Relaxed structures: ScAlP2

Films of ScAlP2 with (11-20) faces were cut to different thicknesses. Each has the bulk's composition, and bare surfaces. The in-plane lattice was held at the bulk's, and all atoms relaxed.

The (11-20) surface of ScAlP2 (P3m1), 4.0 Å film, relaxed in PBEsol (VASP):
8
Lattice="6.6163 0 0 0 6.9308 0 0 0 14.9994" pbc="T T F"
P 4.274 5.927 6.364
P 0.816 3.485 6.453
Sc 3.341 3.646 6.675
Al 6.389 5.423 7.177
Al 6.389 1.958 7.822
Sc 3.341 0.181 8.324
P 0.816 0.02 8.546
P 4.274 2.462 8.635

The (11-20) surface of ScAlP2 (P3m1), 6.0 Å film, relaxed in PBEsol (VASP):
12
Lattice="6.6163 0 0 0 6.9308 0 0 0 16.9988" pbc="T T F"
P 4.205 5.904 6.295
P 0.788 3.449 6.477
Sc 3.307 3.607 6.541
Al 6.362 5.454 6.96
P 0.76 0.046 8.499
Al 0.077 2.403 8.499
P 4.261 2.368 8.499
Sc 3.423 6.87 8.499
Al 6.362 5.454 10.039
P 0.788 3.449 10.522
Sc 3.307 3.607 10.458
P 4.205 5.904 10.704

The (11-20) surface of ScAlP2 (P3m1), 8.0 Å film, relaxed in PBEsol (VASP):
16
Lattice="6.6163 0 0 0 6.9308 0 0 0 18.9982" pbc="T T F"
P 4.208 5.887 6.244
P 0.793 3.476 6.533
Sc 3.308 3.606 6.543
Al 6.309 5.437 7.073
Sc 3.368 6.898 8.383
P 0.747 0.03 8.524
Al 0.042 2.348 8.459
P 4.251 2.352 8.487
P 0.747 3.495 10.475
Al 0.042 5.813 10.54
P 4.251 5.817 10.511
Sc 3.368 3.433 10.615
Al 6.309 1.971 11.925
P 0.793 0.01 12.465
Sc 3.308 0.141 12.455
P 4.208 2.422 12.755
